Relaxed structures: Sn2Ge3Si3

One point defect at a time was put into Sn2Ge3Si3: Ge-on-Si antisite (next to 1 Ge and 3 Sn); Ge vacancy (next to 2 Ge and 2 Si); Sn vacancy (site 1 of 2). The perfect cell has 32 atoms. Its lattice was held, and the atoms relaxed.

Sn2Ge3Si3 (Pm), relaxed in r2SCAN (VASP):
{"group": "Pm", "cell": {"a": 7.112, "b": 4.106, "c": 7.134, "beta": 109.34}, "sites": [["Ge", "1a", 0.5063, 0, 0.5205], ["Ge", "1a", 0.991, 0, 0.9849], ["Ge", "1b", 0.1275, 0.5, 0.872], ["Si", "1a", 0.6222, 0, 0.8759], ["Si", "1b", 0.0051, 0.5, 0.5162], ["Si", "1b", 0.4982, 0.5, 0.983], ["Sn", "1a", 0.1227, 0, 0.3762], ["Sn", "1b", 0.627, 0.5, 0.3713]]}

Sn2Ge3Si3 (Pm), relaxed in PBE (VASP):
{"group": "Pm", "cell": {"a": 7.185, "b": 4.153, "c": 7.203, "beta": 109.34}, "sites": [["Ge", "1a", 0.5064, 0, 0.5208], ["Ge", "1a", 0.9899, 0, 0.9837], ["Ge", "1b", 0.1284, 0.5, 0.8729], ["Si", "1a", 0.6216, 0, 0.8766], ["Si", "1b", 0.006, 0.5, 0.5172], ["Si", "1b", 0.499, 0.5, 0.9823], ["Sn", "1a", 0.1212, 0, 0.3757], ["Sn", "1b", 0.6273, 0.5, 0.3708]]}

A neutral Ge-on-Si antisite (next to 1 Ge and 3 Sn) in Sn2Ge3Si3 (Pm), 32-atom cell, relaxed in r2SCAN (VASP):
32
Lattice="4.745 0 6.7337 -7.1118 8.211 -0.0041 -7.1118 -8.211 -0.0041" pbc="T T T"
Sn -7.11 -4.081 2.512
Sn -10.64 -2.058 2.493
Sn -3.529 -2.047 2.497
Sn -7.138 -0.003 2.535
Sn 0.002 -0.024 2.516
Sn -10.643 2.053 2.493
Sn -3.563 2.053 2.489
Sn -7.138 4.108 2.535
Ge -4.734 -4.102 3.501
Si -8.298 -2.056 3.471
Si -1.186 -2.049 3.475
Ge -4.751 -0.004 3.503
Ge 2.378 -0.003 3.505
Si -8.298 2.053 3.47
Ge -1.185 2.053 3.467
Ge -4.751 4.11 3.503
Si -4.76 -4.104 5.893
Ge -8.267 -2.057 5.863
Ge -1.155 -2.048 5.867
Si -4.76 0.001 5.895
Si 2.351 -0.001 5.897
Ge -8.268 2.053 5.863
Ge -1.158 2.053 5.899
Si -4.76 4.105 5.895
Ge -2.393 -4.102 6.619
Si -5.895 -2.053 6.613
Si 1.217 -2.053 6.617
Ge -9.504 -0.003 6.614
Ge -2.397 -0.002 6.636
Si -5.895 2.053 6.614
Si 1.217 2.053 6.617
Ge -2.397 4.108 6.636

A neutral Ge-on-Si antisite (next to 1 Ge and 3 Sn) in Sn2Ge3Si3 (Pm), 32-atom cell, relaxed in PBE (VASP):
32
Lattice="4.795 0 6.8001 -7.185 8.3064 -0.0054 -7.185 -8.3064 -0.0054" pbc="T T T"
Sn -7.187 -4.124 2.528
Sn -10.745 -2.083 2.511
Sn -3.56 -2.07 2.517
Sn -0.003 -0.029 2.533
Sn -10.748 2.077 2.511
Sn -3.599 2.077 2.507
Sn -7.222 -0.003 2.556
Sn -7.222 4.156 2.556
Ge -4.78 -4.149 3.536
Si -8.378 -2.081 3.511
Si -1.193 -2.072 3.516
Ge -4.801 -0.005 3.538
Ge 2.405 -0.004 3.541
Si -8.379 2.077 3.51
Ge -1.191 2.077 3.508
Ge -4.801 4.158 3.538
Ge -8.347 -2.083 5.925
Ge -1.162 -2.07 5.93
Ge -8.348 2.077 5.926
Si -4.814 -4.152 5.954
Si -4.814 0.001 5.956
Si 2.371 -0.001 5.959
Ge -1.167 2.077 5.97
Si -4.814 4.153 5.956
Ge -2.42 -4.149 6.671
Si -5.947 -2.077 6.672
Si 1.238 -2.076 6.677
Ge -9.605 -0.005 6.666
Ge -2.427 -0.003 6.695
Si -5.948 2.077 6.672
Si 1.237 2.077 6.677
Ge -2.427 4.156 6.695

A neutral Ge vacancy (next to 2 Ge and 2 Si) in Sn2Ge3Si3 (Pm), 32-atom cell, relaxed in r2SCAN (VASP):
31
Lattice="4.745 0 6.7337 -7.1118 8.211 -0.0041 -7.1118 -8.211 -0.0041" pbc="T T T"
Sn -3.594 -2.122 2.419
Sn -10.706 -1.983 2.415
Sn -7.019 0.032 2.443
Sn -10.692 2.053 2.418
Sn -3.026 2.053 2.418
Sn -7.019 4.073 2.443
Sn -7.47 -4.359 2.557
Sn -0.358 0.254 2.561
Ge -4.947 -4.158 3.392
Si -1.21 -2.085 3.4
Si -8.321 -2.021 3.396
Ge -4.574 0.089 3.406
Ge 2.165 0.053 3.396
Si -8.314 2.053 3.389
Ge -4.574 4.017 3.406
Si -1.069 2.053 5.719
Si -4.786 -4.118 5.786
Ge -1.158 -2.073 5.808
Ge -8.27 -2.032 5.804
Si -4.706 0.017 5.813
Si 2.325 0.013 5.79
Ge -8.28 2.053 5.794
Si -4.706 4.089 5.813
Si 1.233 -2.069 6.526
Si -5.879 -2.037 6.521
Ge -2.316 0.062 6.52
Si -5.882 2.053 6.529
Si 1.198 2.053 6.535
Ge -2.316 4.043 6.52
Ge -2.438 -4.124 6.6
Ge -9.55 0.019 6.596

A neutral Ge vacancy (next to 2 Ge and 2 Si) in Sn2Ge3Si3 (Pm), 32-atom cell, relaxed in PBE (VASP):
31
Lattice="4.795 0 6.8001 -7.185 8.3064 -0.0054 -7.185 -8.3064 -0.0054" pbc="T T T"
Sn -3.623 -2.144 2.437
Sn -10.808 -2.009 2.432
Sn -10.792 2.077 2.439
Sn -3.095 2.077 2.433
Sn -7.101 0.033 2.454
Sn -7.101 4.12 2.454
Sn -7.547 -4.43 2.605
Sn -0.362 0.277 2.61
Ge -4.987 -4.205 3.434
Si -1.218 -2.104 3.434
Si -8.403 -2.049 3.429
Ge -4.635 0.082 3.443
Ge 2.198 0.052 3.44
Si -8.395 2.077 3.425
Ge -4.635 4.071 3.443
Si -1.072 2.077 5.74
Si -4.834 -4.168 5.852
Ge -8.349 -2.053 5.862
Ge -1.164 -2.1 5.868
Si -4.758 0.017 5.874
Si 2.351 0.014 5.858
Ge -8.357 2.077 5.856
Si -4.758 4.136 5.874
Si -5.931 -2.062 6.58
Si 1.254 -2.091 6.586
Ge -2.337 0.068 6.559
Si -5.934 2.077 6.588
Si 1.212 2.077 6.586
Ge -2.337 4.085 6.559
Ge -2.463 -8.283 6.672
Ge -2.463 -4.176 6.672

A neutral Sn vacancy (site 1 of 2) in Sn2Ge3Si3 (Pm), 32-atom cell, relaxed in r2SCAN (VASP):
31
Lattice="4.745 0 6.7337 -7.1118 8.211 -0.0041 -7.1118 -8.211 -0.0041" pbc="T T T"
Sn -3.773 -6.352 2.512
Sn -7.096 -4.061 2.548
Sn -3.22 -1.986 2.541
Sn -7.083 0 2.541
Sn -3.22 1.986 2.541
Sn -7.096 4.061 2.548
Sn -3.773 6.352 2.512
Ge 1.183 0 3.433
Ge -4.646 -4.038 3.504
Si -8.433 -1.998 3.451
Si -0.742 -1.828 3.457
Ge -4.653 0 3.5
Si -0.742 1.828 3.457
Si -8.433 1.998 3.451
Ge -4.646 4.038 3.504
Si 2.238 0 5.764
Si -4.743 -4.094 5.913
Ge -1.075 -2.051 5.866
Ge -8.312 -2.01 5.856
Si -4.734 0 5.895
Ge -8.312 2.01 5.856
Ge -1.075 2.051 5.866
Si -4.743 4.094 5.913
Ge -2.364 -4.096 6.617
Si -5.927 -2.028 6.601
Ge -2.344 0 6.626
Si -5.927 2.028 6.601
Ge -2.364 4.096 6.617
Si 1.269 -2.048 6.669
Ge 4.582 0 6.656
Si 1.269 2.048 6.669

A neutral Sn vacancy (site 1 of 2) in Sn2Ge3Si3 (Pm), 32-atom cell, relaxed in PBE (VASP):
31
Lattice="4.795 0 6.8001 -7.185 8.3064 -0.0054 -7.185 -8.3064 -0.0054" pbc="T T T"
Sn -3.794 -6.456 2.542
Sn -3.794 6.456 2.542
Sn -7.178 -4.115 2.576
Sn -3.252 -2.015 2.552
Sn -7.155 0 2.57
Sn -3.252 2.015 2.552
Sn -7.178 4.115 2.576
Ge -4.689 -4.101 3.536
Si -8.504 -2.021 3.495
Si -0.755 -1.846 3.486
Ge -4.696 0 3.54
Ge 1.124 0 3.455
Si -0.755 1.846 3.486
Si -8.504 2.021 3.495
Ge -4.689 4.101 3.536
Si 2.253 0 5.798
Ge -1.088 -2.075 5.92
Ge -8.384 -2.031 5.929
Ge -8.384 2.031 5.929
Ge -1.088 2.075 5.92
Si -4.799 -4.139 5.975
Si -4.779 0 5.958
Si -4.799 4.139 5.975
Ge -2.388 -4.145 6.678
Si 1.286 -2.072 6.716
Si -5.973 -2.047 6.666
Ge -2.367 0 6.69
Ge 4.625 0 6.728
Si -5.973 2.047 6.666
Si 1.286 2.072 6.716
Ge -2.388 4.145 6.678
